Computed properties of Cu2VSe2S2 (Cmm2)

Cu2VSe2S2 was built from Cu2VS4 (P-42m) by replacing 50% of the S by Se in an ordered pattern.

We optimised the atoms and lattice with plane-wave r2SCAN+D3(BJ) in VASP, keeping the symmetry. For comparison we relaxed it with rev-vdW-DF2 (Quantum ESPRESSO).

Computing times, on virtual CPUs of a shared Intel Xeon server
Method | k-points | One run
r2SCAN+D3(BJ) (VASP) | 8×8×8 | not given
r2SCAN+D3(BJ) (GPAW) | 8×8×8 | 3.8 min on 8 CPUs
rev-vdW-DF2 (Quantum ESPRESSO) | 8×8×8 | not given
r2SCAN (VASP) | 8×8×8 | not given
MS0 (VASP) | 8×8×8 | not given
One run is the wall time to compute the 7-atom cell from scratch, at fixed geometry with those k-points, plus any analysis of its bands, orbitals and charges, which differs between methods.

The formation energy's elemental references include the S8 molecule. The density of states is a broadened average over interpolated bands, and can be 20% or more from the value at the Fermi level itself.

The crystal is orthorhombic (Cmm2). Its primitive cell in POSCAR format:
Cu2VSe2S2
1.0
5.4282 -0.0977 0
-0.0977 5.4282 0
0 0 5.1128
Se S V Cu
2 2 1 2
Direct
0.2464 0.2464 0.26
0.7536 0.7536 0.26
0.2266 0.7734 0.7523
0.7734 0.2266 0.7523
0 0 0.9957
0.5 0 0.9899
0 0.5 0.9899

Method | Formation energy (eV/atom) | Volume per atom (Å³) | Density of states within 0.4 eV of E_F (states/eV per atom)
r2SCAN+D3(BJ) | −0.538 | 21.51 | 0.64
rev-vdW-DF2 | −0.484 | 21.64 | 0.66

It has no band gap in r2SCAN+D3(BJ), and the states at the Fermi level are mainly Cu d, Se p and S p. The hybrid HSE06+D3(BJ) in the program VASP has no result, as it failed a test of convergence.

Its r2SCAN+D3(BJ) energy of mixing from Cu2VS4 and Cu2VSe4 in the P-42m structure is −3 meV/atom.